Relaxed structures: CoSb6Te2

In CoSb6Te2, every Te atom was replaced by S or Se. Each began in the structure of CoSb6Te2, and the atoms and the lattice relaxed within its symmetry.

CoSb6Te2 (P-62m), unstable to distortion according to a learned potential, relaxed in LDA (VASP):
{"group": "P-62m", "cell": {"a": 8.25, "c": 3.847}, "sites": [["Co", "1a", 0, 0, 0], ["Sb", "3f", 0, 0.6536, 0], ["Sb", "3g", 0, 0.2264, 0.5], ["Te", "2d", "1/3", "2/3", 0.5]]}

CoSb6Se2 (P-62m), held on the lattice of CoSb6Te2, relaxed in LDA (VASP):
{"group": "P-62m", "cell": {"a": 8.251, "c": 3.847}, "sites": [["Co", "1a", 0, 0, 0], ["Sb", "3f", 0, 0.6539, 0], ["Sb", "3g", 0, 0.2293, 0.5], ["Se", "2d", "1/3", "2/3", 0.5]]}
